Relaxed structures: AlBNP

In AlBNP at 1 GPa, every Al atom was replaced by Ga or In. Each began in the structure of AlBNP, and the atoms and the lattice relaxed at 1 GPa within its symmetry.

GaBNP (P-6m2), at 1 GPa, relaxed in PBE+D3(BJ) (VASP):
{"group": "P-6m2", "cell": {"a": 3.196, "c": 6.721}, "sites": [["B", "1b", 0, 0, 0.5], ["Ga", "1e", "2/3", "1/3", 0], ["N", "1a", 0, 0, 0], ["P", "1d", "1/3", "2/3", 0.5]]}

InBNP (P-6m2), at 1 GPa, relaxed in PBE+D3(BJ) (VASP):
{"group": "P-6m2", "cell": {"a": 3.413, "c": 6.475}, "sites": [["B", "1b", 0, 0, 0.5], ["In", "1e", "2/3", "1/3", 0], ["N", "1a", 0, 0, 0], ["P", "1d", "1/3", "2/3", 0.5]]}
